Relaxed structures: WCrSe4

In WCrSe4, one Se atom in 16 (next to 3 W) was replaced by As, Te or Bi. All runs used one cell of 24 atoms, in which the atoms and the lattice relaxed.

As substituting for Se (next to 3 W) in WCrSe4 (P-6m2), 1 in 16, spin-polarized, relaxed in rev-vdW-DF2 (VASP):
{"group": "P3m1", "cell": {"a": 6.534, "c": 12.641}, "sites": [["As", "1a", 0, 0, 0.6389], ["Cr", "1a", 0, 0, 0.9969], ["Cr", "3d", 0.0003, 0.5001, 0.996], ["Se", "1a", 0, 0, 0.3688], ["Se", "1c", "2/3", "1/3", 0.1191], ["Se", "1c", "2/3", "1/3", 0.8744], ["Se", "3d", 0.0007, 0.5004, 0.6369], ["Se", "3d", 0.1658, 0.3316, 0.8741], ["Se", "3d", 0.167, 0.3339, 0.1194], ["Se", "3d", 0.5007, 0.0014, 0.3691], ["W", "1c", "2/3", "1/3", 0.5038], ["W", "3d", 0.1657, 0.3314, 0.5038]]}

Te substituting for Se (next to 3 W) in WCrSe4 (P-6m2), 1 in 16, relaxed in rev-vdW-DF2 (VASP):
{"group": "P3m1", "cell": {"a": 6.537, "c": 13.011}, "sites": [["Cr", "1a", 0, 0, 0.0013], ["Cr", "3d", 0.5002, 0.0004, 0.0022], ["Se", "1a", 0, 0, 0.3676], ["Se", "1c", "2/3", "1/3", 0.1216], ["Se", "1c", "2/3", "1/3", 0.8824], ["Se", "3d", 0.1664, 0.3328, 0.1212], ["Se", "3d", 0.1674, 0.3349, 0.8828], ["Se", "3d", 0.5, 0.0001, 0.6273], ["Se", "3d", 0.5005, 0.001, 0.3653], ["Te", "1a", 0, 0, 0.645], ["W", "1c", "2/3", "1/3", 0.4966], ["W", "3d", 0.1681, 0.3363, 0.4963]]}

Bi substituting for Se (next to 3 W) in WCrSe4 (P-6m2), 1 in 16, spin-polarized, relaxed in rev-vdW-DF2 (VASP):
{"group": "P3m1", "cell": {"a": 6.515, "c": 13.176}, "sites": [["Bi", "1a", 0, 0, 0.6615], ["Cr", "1a", 0, 0, 0.0025], ["Cr", "3d", 0.5004, 0.0008, 0.0038], ["Se", "1a", 0, 0, 0.3627], ["Se", "1c", "2/3", "1/3", 0.1219], ["Se", "1c", "2/3", "1/3", 0.8848], ["Se", "3d", 0.0009, 0.5005, 0.3645], ["Se", "3d", 0.1664, 0.3328, 0.1214], ["Se", "3d", 0.1679, 0.3357, 0.8857], ["Se", "3d", 0.5005, 0.001, 0.6226], ["W", "1c", "2/3", "1/3", 0.494], ["W", "3d", 0.1637, 0.3274, 0.4928]]}
